Relaxed structures: PtPbAsO6

In PtPbAsO6, every As atom was replaced by P, Sb or Bi. Each began in the structure of PtPbAsO6, and the atoms and the lattice relaxed within its symmetry.

PtPbAsO6 (P312), relaxed in SG4 (VASP):
{"group": "P312", "cell": {"a": 5.1, "c": 5.088}, "sites": [["As", "1b", 0, 0, 0.5], ["O", "6l", 0.3169, 0.0332, 0.2908], ["Pb", "1c", "1/3", "2/3", 0], ["Pt", "1f", "2/3", "1/3", 0.5]]}

PtPbAsO6 (P312), relaxed in optB88-vdW (VASP):
{"group": "P312", "cell": {"a": 5.164, "c": 5.041}, "sites": [["As", "1b", 0, 0, 0.5], ["O", "6l", 0.3164, 0.0331, 0.2867], ["Pb", "1c", "1/3", "2/3", 0], ["Pt", "1f", "2/3", "1/3", 0.5]]}

PtPbAsO6 (P312), relaxed in HSE03 (our DFT code):
{"group": "P312", "cell": {"a": 5.08, "c": 4.964}, "sites": [["As", "1b", 0, 0, 0.5], ["O", "6l", 0.3134, 0.0274, 0.2911], ["Pb", "1c", "1/3", "2/3", 0], ["Pt", "1f", "2/3", "1/3", 0.5]]}

PtPbAsO6 (P312), relaxed in HSE06 (our DFT code):
{"group": "P312", "cell": {"a": 5.077, "c": 4.95}, "sites": [["As", "1b", 0, 0, 0.5], ["O", "6l", 0.3133, 0.027, 0.2909], ["Pb", "1c", "1/3", "2/3", 0], ["Pt", "1f", "2/3", "1/3", 0.5]]}

PtPbAsO6 (P312), relaxed in BLYP (SIESTA):
{"group": "P312", "cell": {"a": 5.258, "c": 5.356}, "sites": [["As", "1b", 0, 0, 0.5], ["O", "6l", 0.3218, 0.0404, 0.2937], ["Pb", "1c", "1/3", "2/3", 0], ["Pt", "1f", "2/3", "1/3", 0.5]]}

PtPbPO6 (P312), relaxed in PBEsol (our DFT code):
{"group": "P312", "cell": {"a": 4.949, "c": 5.286}, "sites": [["O", "6l", 0.2949, 0.0242, 0.3115], ["P", "1b", 0, 0, 0.5], ["Pb", "1c", "1/3", "2/3", 0], ["Pt", "1f", "2/3", "1/3", 0.5]]}

PtPbPO6 (P312), relaxed in optB88-vdW (VASP):
{"group": "P312", "cell": {"a": 5.01, "c": 5.209}, "sites": [["O", "6l", 0.293, 0.0236, 0.307], ["P", "1b", 0, 0, 0.5], ["Pb", "1c", "1/3", "2/3", 0], ["Pt", "1f", "2/3", "1/3", 0.5]]}

PtPbPO6 (P312), relaxed in r2SCAN+rVV10 (our DFT code):
{"group": "P312", "cell": {"a": 4.961, "c": 4.972}, "sites": [["O", "6l", 0.2935, 0.0221, 0.3002], ["P", "1b", 0, 0, 0.5], ["Pb", "1c", "1/3", "2/3", 0], ["Pt", "1f", "2/3", "1/3", 0.5]]}

PtPbPO6 (P312), relaxed in HSE06 (our DFT code):
{"group": "P312", "cell": {"a": 4.95, "c": 4.922}, "sites": [["O", "6l", 0.294, 0.0201, 0.3008], ["P", "1b", 0, 0, 0.5], ["Pb", "1c", "1/3", "2/3", 0], ["Pt", "1f", "2/3", "1/3", 0.5]]}

PtPbSbO6 (P312), relaxed in PBEsol (our DFT code):
{"group": "P312", "cell": {"a": 5.287, "c": 5.019}, "sites": [["O", "6l", 0.3374, 0.0397, 0.2804], ["Pb", "1c", "1/3", "2/3", 0], ["Pt", "1f", "2/3", "1/3", 0.5], ["Sb", "1b", 0, 0, 0.5]]}

PtPbSbO6 (P312), relaxed in optB88-vdW (VASP):
{"group": "P312", "cell": {"a": 5.351, "c": 4.988}, "sites": [["O", "6l", 0.3356, 0.0383, 0.2769], ["Pb", "1c", "1/3", "2/3", 0], ["Pt", "1f", "2/3", "1/3", 0.5], ["Sb", "1b", 0, 0, 0.5]]}

PtPbSbO6 (P312), relaxed in r2SCAN+rVV10 (our DFT code):
{"group": "P312", "cell": {"a": 5.277, "c": 4.926}, "sites": [["O", "6l", 0.3339, 0.0356, 0.2781], ["Pb", "1c", "1/3", "2/3", 0], ["Pt", "1f", "2/3", "1/3", 0.5], ["Sb", "1b", 0, 0, 0.5]]}

PtPbSbO6 (P312), relaxed in HSE06 (our DFT code):
{"group": "P312", "cell": {"a": 5.263, "c": 4.943}, "sites": [["O", "6l", 0.3339, 0.033, 0.2819], ["Pb", "1c", "1/3", "2/3", 0], ["Pt", "1f", "2/3", "1/3", 0.5], ["Sb", "1b", 0, 0, 0.5]]}

PtPbBiO6 (P312), relaxed in PBEsol (our DFT code):
{"group": "P312", "cell": {"a": 5.46, "c": 4.883}, "sites": [["Bi", "1b", 0, 0, 0.5], ["O", "6l", 0.3575, 0.0438, 0.2721], ["Pb", "1c", "1/3", "2/3", 0], ["Pt", "1f", "2/3", "1/3", 0.5]]}

PtPbBiO6 (P312), relaxed in SG4 (VASP):
{"group": "P312", "cell": {"a": 5.458, "c": 4.901}, "sites": [["Bi", "1b", 0, 0, 0.5], ["O", "6l", 0.3571, 0.0432, 0.2723], ["Pb", "1c", "1/3", "2/3", 0], ["Pt", "1f", "2/3", "1/3", 0.5]]}

PtPbBiO6 (P312), relaxed in optB88-vdW (VASP):
{"group": "P312", "cell": {"a": 5.543, "c": 4.843}, "sites": [["Bi", "1b", 0, 0, 0.5], ["O", "6l", 0.3582, 0.0428, 0.2673], ["Pb", "1c", "1/3", "2/3", 0], ["Pt", "1f", "2/3", "1/3", 0.5]]}

PtPbBiO6 (P312), relaxed in r2SCAN+rVV10 (our DFT code):
{"group": "P312", "cell": {"a": 5.44, "c": 4.807}, "sites": [["Bi", "1b", 0, 0, 0.5], ["O", "6l", 0.3537, 0.0391, 0.2696], ["Pb", "1c", "1/3", "2/3", 0], ["Pt", "1f", "2/3", "1/3", 0.5]]}

PtPbBiO6 (P312), relaxed in HSE03 (our DFT code):
{"group": "P312", "cell": {"a": 5.408, "c": 4.884}, "sites": [["Bi", "1b", 0, 0, 0.5], ["O", "6l", 0.3511, 0.0365, 0.2754], ["Pb", "1c", "1/3", "2/3", 0], ["Pt", "1f", "2/3", "1/3", 0.5]]}

PtPbBiO6 (P312), relaxed in HSE06 (our DFT code):
{"group": "P312", "cell": {"a": 5.402, "c": 4.876}, "sites": [["Bi", "1b", 0, 0, 0.5], ["O", "6l", 0.3508, 0.0361, 0.2753], ["Pb", "1c", "1/3", "2/3", 0], ["Pt", "1f", "2/3", "1/3", 0.5]]}

PtPbBiO6 (P312), relaxed in BLYP (SIESTA):
{"group": "P312", "cell": {"a": 5.667, "c": 5.117}, "sites": [["Bi", "1b", 0, 0, 0.5], ["O", "6l", 0.3645, 0.052, 0.275], ["Pb", "1c", "1/3", "2/3", 0], ["Pt", "1f", "2/3", "1/3", 0.5]]}

PtPbPO6 (P312), held on the lattice of PtPbAsO6, relaxed in r2SCAN (our DFT code):
{"group": "P312", "cell": {"a": 5.095, "c": 5.04}, "sites": [["O", "6l", 0.293, 0.0266, 0.305], ["P", "1b", 0, 0, 0.5], ["Pb", "1c", "1/3", "2/3", 0], ["Pt", "1f", "2/3", "1/3", 0.5]]}

PtPbPO6 (P312), held on the lattice of PtPbAsO6, relaxed in PBEsol (our DFT code):
{"group": "P312", "cell": {"a": 5.094, "c": 5.079}, "sites": [["O", "6l", 0.2943, 0.0285, 0.3059], ["P", "1b", 0, 0, 0.5], ["Pb", "1c", "1/3", "2/3", 0], ["Pt", "1f", "2/3", "1/3", 0.5]]}

PtPbPO6 (P312), held on the lattice of PtPbAsO6, relaxed in optB88-vdW (VASP):
{"group": "P312", "cell": {"a": 5.164, "c": 5.041}, "sites": [["O", "6l", 0.292, 0.0272, 0.3028], ["P", "1b", 0, 0, 0.5], ["Pb", "1c", "1/3", "2/3", 0], ["Pt", "1f", "2/3", "1/3", 0.5]]}

PtPbPO6 (P312), held on the lattice of PtPbAsO6, relaxed in r2SCAN+rVV10 (our DFT code):
{"group": "P312", "cell": {"a": 5.088, "c": 4.968}, "sites": [["O", "6l", 0.2931, 0.0257, 0.302], ["P", "1b", 0, 0, 0.5], ["Pb", "1c", "1/3", "2/3", 0], ["Pt", "1f", "2/3", "1/3", 0.5]]}

PtPbPO6 (P312), held on the lattice of PtPbAsO6, relaxed in HSE06 (our DFT code):
{"group": "P312", "cell": {"a": 5.077, "c": 4.952}, "sites": [["O", "6l", 0.294, 0.0237, 0.3035], ["P", "1b", 0, 0, 0.5], ["Pb", "1c", "1/3", "2/3", 0], ["Pt", "1f", "2/3", "1/3", 0.5]]}
